Relaxed structures: HfSe3

In HfSe3, one Se atom in 24 (site 3 of 3) was replaced by Mg, Ru or Pd. All runs used one cell of 32 atoms, in which the atoms and the lattice relaxed.

Mg substituting for Se (site 3 of 3) in HfSe3 (P21/m), 1 in 24, relaxed in r2SCAN+rVV10:
32
Lattice="5.3455 7.3837 -0.0216 5.3455 -7.3837 -0.0216 -4.0831 0 -9.3334" pbc="T T T"
Se 3.285 0.847 -7.775
Se 5.965 0.847 -7.77
Se 3.285 4.691 -7.775
Se 3.193 -2.841 -7.701
Se 0.62 -2.693 -7.748
Se -2.153 0.996 -7.68
Se 0.712 0.994 -7.677
Se 0.712 4.544 -7.677
Hf 1.696 -4.615 -6.208
Mg 4.633 -4.615 -6.153
Hf 1.962 -0.923 -6.165
Hf 7.308 -0.923 -6.186
Hf 2.227 2.769 -6.213
Se 4.638 -0.966 -5.116
Se -0.708 -0.88 -5.094
Se 4.638 2.769 -5.104
Se 2.017 -2.806 -4.217
Se 1.924 0.961 -4.218
Se 7.363 0.96 -4.238
Se 1.924 4.577 -4.218
Hf 4.645 -2.718 -3.074
Hf -0.7 0.872 -3.053
Hf 4.647 0.924 -3.107
Hf 4.647 4.613 -3.107
Se 5.929 -4.615 -1.656
Se 3.383 -4.615 -1.615
Se 0.596 -0.932 -1.568
Se 3.371 -0.909 -1.564
Se 5.941 -0.914 -1.59
Se 8.717 -0.937 -1.586
Se 3.387 2.769 -1.571
Se 5.927 2.769 -1.6

Mg substituting for Se (site 3 of 3) in HfSe3 (P21/m), 1 in 24, relaxed in rVV10:
32
Lattice="5.4477 7.4717 -0.007 5.4477 -7.4717 -0.007 -4.1871 0 -9.4322" pbc="T T T"
Se 3.335 0.855 -7.868
Se 6.079 0.854 -7.85
Se 3.335 4.749 -7.868
Se 3.259 -2.88 -7.781
Se 0.631 -2.722 -7.843
Se -2.188 1.012 -7.774
Se 0.708 1.01 -7.758
Se 0.708 4.594 -7.758
Hf 1.726 -4.67 -6.283
Hf 2.253 2.802 -6.285
Hf 1.991 -0.934 -6.237
Hf 7.439 -0.934 -6.244
Mg 4.712 -4.67 -6.074
Se 4.714 -0.984 -5.159
Se -0.734 -0.884 -5.152
Se 4.714 2.802 -5.153
Se 2.041 -2.84 -4.251
Se 1.948 0.971 -4.253
Se 7.489 0.972 -4.258
Se 1.948 4.633 -4.253
Hf 4.716 -6.596 -3.078
Hf 4.716 -2.744 -3.078
Hf 4.718 0.937 -3.119
Hf 4.718 4.667 -3.119
Se 3.431 -4.67 -1.603
Se 6.02 -4.67 -1.645
Se 8.861 -0.953 -1.557
Se 0.588 -0.948 -1.568
Se 3.413 -0.914 -1.55
Se 6.036 -0.92 -1.575
Se 3.434 2.802 -1.56
Se 6.018 2.802 -1.589

Ru substituting for Se (site 3 of 3) in HfSe3 (P21/m), 1 in 24, relaxed in r2SCAN+rVV10:
32
Lattice="5.243 7.4417 -0.0268 5.243 -7.4417 -0.0268 -3.9959 0 -9.4043" pbc="T T T"
Se 3.184 -2.693 -7.91
Se -2.059 0.833 -7.883
Se 0.647 0.836 -7.852
Se 0.647 4.745 -7.852
Se 0.691 -2.805 -7.689
Se 3.15 0.946 -7.715
Se 5.934 0.944 -7.716
Se 3.15 4.635 -7.715
Ru -0.726 2.791 -7.167
Hf 7.174 -0.929 -6.174
Hf 1.965 -4.651 -6.139
Hf 1.931 -0.931 -6.147
Hf 1.906 2.791 -6.144
Se -0.687 -0.933 -5.086
Se 4.556 -0.927 -5.113
Se 4.552 2.791 -5.104
Se 2.024 -2.822 -4.203
Se 1.853 0.961 -4.203
Se 7.267 0.962 -4.229
Se 1.853 4.621 -4.203
Hf 4.563 -2.702 -3.067
Hf 4.562 0.967 -3.127
Hf 4.562 4.614 -3.127
Hf -0.68 0.842 -3.04
Se 5.834 -4.651 -1.654
Se 3.308 -4.651 -1.619
Se 0.604 -0.967 -1.551
Se 8.544 -0.96 -1.584
Se 3.301 -0.9 -1.557
Se 5.847 -0.894 -1.578
Se 3.299 2.791 -1.566
Se 5.843 2.791 -1.585

Ru substituting for Se (site 3 of 3) in HfSe3 (P21/m), 1 in 24, relaxed in rVV10:
32
Lattice="5.3533 7.5269 -0.0231 5.3533 -7.5269 -0.0231 -4.0872 0 -9.5131" pbc="T T T"
Se 3.246 -2.726 -8.025
Se -2.107 0.844 -8.001
Se 0.66 0.847 -7.963
Se 0.66 4.798 -7.963
Se 0.7 -2.833 -7.781
Se 3.219 0.953 -7.808
Se 6.053 0.951 -7.804
Se 3.219 4.693 -7.808
Ru -0.742 2.823 -7.246
Hf 2.004 -4.704 -6.217
Hf 1.97 -0.942 -6.22
Hf 7.323 -0.94 -6.243
Hf 1.943 2.823 -6.223
Se 4.648 -0.944 -5.167
Se 4.645 2.823 -5.16
Se -0.705 -0.938 -5.144
Se 7.421 0.975 -4.269
Se 2.068 -2.857 -4.246
Se 1.883 0.974 -4.248
Se 1.883 4.671 -4.248
Hf 4.654 0.98 -3.151
Hf 4.654 4.665 -3.151
Hf 4.654 -2.729 -3.082
Hf -0.699 0.847 -3.059
Se 5.947 -4.704 -1.658
Se 3.375 -4.704 -1.615
Se 0.612 -0.982 -1.554
Se 8.718 -0.975 -1.576
Se 3.365 -0.906 -1.553
Se 5.965 -0.9 -1.578
Se 3.363 2.823 -1.574
Se 5.958 2.823 -1.586

Pd substituting for Se (site 3 of 3) in HfSe3 (P21/m), 1 in 24, relaxed in r2SCAN+rVV10:
32
Lattice="5.39 7.4253 -0.0022 5.39 -7.4253 -0.0022 -4.15 0 -9.36" pbc="T T T"
Se 0.761 -2.745 -7.76
Se 3.122 0.892 -7.818
Se 6.151 0.889 -7.762
Se 3.122 4.677 -7.818
Se 3.138 -2.826 -7.739
Se -2.252 0.969 -7.737
Se 0.743 0.978 -7.661
Se 0.743 4.591 -7.661
Hf 1.906 -4.641 -6.157
Hf 1.969 -0.928 -6.152
Hf 7.359 -0.928 -6.155
Hf 2.035 2.784 -6.145
Pd 4.661 -4.641 -5.224
Se -0.729 -0.928 -5.178
Se 4.661 -0.928 -5.18
Se 4.664 2.784 -5.183
Se 2.003 -2.808 -4.196
Se 1.947 0.947 -4.191
Se 7.394 0.951 -4.198
Se 1.947 4.622 -4.191
Hf 4.663 -2.812 -3.23
Hf 4.664 0.93 -3.21
Hf -0.727 0.955 -3.228
Hf 4.664 4.639 -3.21
Se 3.506 -4.641 -1.558
Se 5.864 -4.641 -1.615
Se 0.476 -0.921 -1.643
Se 3.501 -0.932 -1.594
Se 5.866 -0.935 -1.645
Se 8.891 -0.925 -1.596
Se 3.504 2.784 -1.572
Se 5.866 2.784 -1.626

Pd substituting for Se (site 3 of 3) in HfSe3 (P21/m), 1 in 24, relaxed in rVV10:
32
Lattice="5.461 7.5228 0.0148 5.461 -7.5228 0.0148 -4.2342 0 -9.4466" pbc="T T T"
Se 3.169 0.902 -7.9
Se 3.169 4.74 -7.9
Se 3.181 -2.862 -7.829
Se 0.731 -2.779 -7.826
Se 6.192 0.898 -7.811
Se -2.28 0.982 -7.844
Se 0.721 0.996 -7.719
Se 0.721 4.646 -7.719
Hf 1.922 -4.702 -6.229
Hf 1.984 -0.941 -6.219
Hf 7.445 -0.939 -6.204
Hf 2.053 2.821 -6.207
Pd 4.706 -4.702 -5.251
Se -0.753 -0.941 -5.221
Se 4.708 -0.939 -5.207
Se 4.712 2.821 -5.211
Se 2.019 -2.845 -4.223
Se 1.957 0.957 -4.215
Se 7.48 0.964 -4.208
Se 1.957 4.685 -4.215
Hf 4.706 -6.563 -3.217
Hf 4.706 -2.84 -3.217
Hf 4.706 0.945 -3.2
Hf 4.706 4.697 -3.2
Se 5.942 -4.702 -1.606
Se 0.484 -0.936 -1.646
Se 3.514 -0.941 -1.562
Se 5.945 -0.944 -1.631
Se 5.944 2.821 -1.614
Se 3.523 -4.702 -1.525
Se 8.975 -0.94 -1.547
Se 3.521 2.821 -1.537
